Trigonal HfSnPtSe6 from first principles

The starting structure is that of PtSe2 (P-3m1), with 1/3 of the Pt replaced by Hf and 1/3 of the Pt replaced by Sn in one ordered arrangement.

Method
r2SCAN+D3(BJ): meta-GGA DFT (our DFT code), gave the structure
HSE06+D3(BJ): hybrid DFT (our DFT code), at the r2SCAN+D3(BJ) geometry
rVV10: plane-wave DFT (our DFT code), relaxed for itself
HISS: hybrid DFT (our DFT code), at the r2SCAN+D3(BJ) geometry

Computing times, on virtual CPUs of a shared AMD EPYC server
Method | k-points | One run
r2SCAN+D3(BJ) (our DFT code) | 5×5×5 | 1.9 min on 1 CPU
r2SCAN+D3(BJ) (VASP) | 5×5×5 | not given
rVV10 (our DFT code) | 5×5×5 | 83 s on 1 CPU
r2SCAN+rVV10 (VASP) | 5×5×5 | not given
HISS (our DFT code) | 3×3×3 | 93 s on 2 CPUs
HSE06+D3(BJ) (our DFT code) | 3×3×3 | 80 s on 2 CPUs
One run is the wall time to compute the 9-atom cell from scratch, at fixed geometry with those k-points, plus any analysis of its bands, orbitals and charges, which differs between methods. Semilocal runs correct the energies, forces and stresses of HISS (our DFT code) and HSE06+D3(BJ) (our DFT code) for a coarse k-mesh, and a single run's time leaves them out.

Spin-orbit coupling is left out of the properties listed below, though the crystal holds Pt. HISS is a doubly range-separated hybrid on PBE, with exact exchange only at middle range. The HSE06+D3(BJ) k-mesh is coarse, which can put its gap about 0.05 eV off.

Properties
Property | r2SCAN+D3(BJ) | HSE06+D3(BJ) | rVV10 | HISS
Band gap (eV) | 0.95 | 1.36 | 0.27 | 1.62
Formation energy (eV/atom) | −0.748 | n/a | −0.583 | n/a
Volume per atom (Å³) | 24.84 | n/a | 25.49 | n/a
Harmonic-mean electron mass (m_e) | 1.222 | 1.139 | n/a | 1.102
Harmonic-mean hole mass (m_e) | 0.56 | 0.52 | n/a | 0.52

In r2SCAN+D3(BJ) the gap is indirect; the valence edge is mainly Se p; the conduction edge is mainly Se p, Hf d and Sn s.

Structure
The crystal is trigonal, R3 (No. 146, hexagonal axes), with a = 6.474 Å, c = 18.475 Å. Its sites are Se 9b (0.0022, 0.3151, 0.0820), 9b (0.6613, 0.0181, 0.2513); Sn 3a (0, 0, 0.3315); Hf 3a (0, 0, 0.6683); Pt 3a (0, 0, 0.0002). Hf has 6 Se at 2.68 to 2.69 Å; Sn has 6 Se at 2.70 Å; Pt has 6 Se at 2.53 Å.